Relaxed structures: ZrB2

In ZrB2, a fraction x of the Zr atoms was replaced by Sc. Every composition used one cell of 9 atoms with 3 of these sites, and the atoms and the lattice relaxed.

Zr2ScB6 (R-3m), relaxed in LDA (Quantum ESPRESSO):
{"group": "R-3m", "cell": {"a": 5.411, "c": 10.431}, "sites": [["B", "18g", 0, 0.3341, 0.5], ["Sc", "3a", 0, 0, 0], ["Zr", "6c", 0, 0, 0.3341]]}

ZrSc2B6 (R-3m), relaxed in LDA (Quantum ESPRESSO):
{"group": "R-3m", "cell": {"a": 5.39, "c": 10.41}, "sites": [["B", "18g", 0, 0.333, 0.5], ["Sc", "6c", 0, 0, 0.3321], ["Zr", "3a", 0, 0, 0]]}
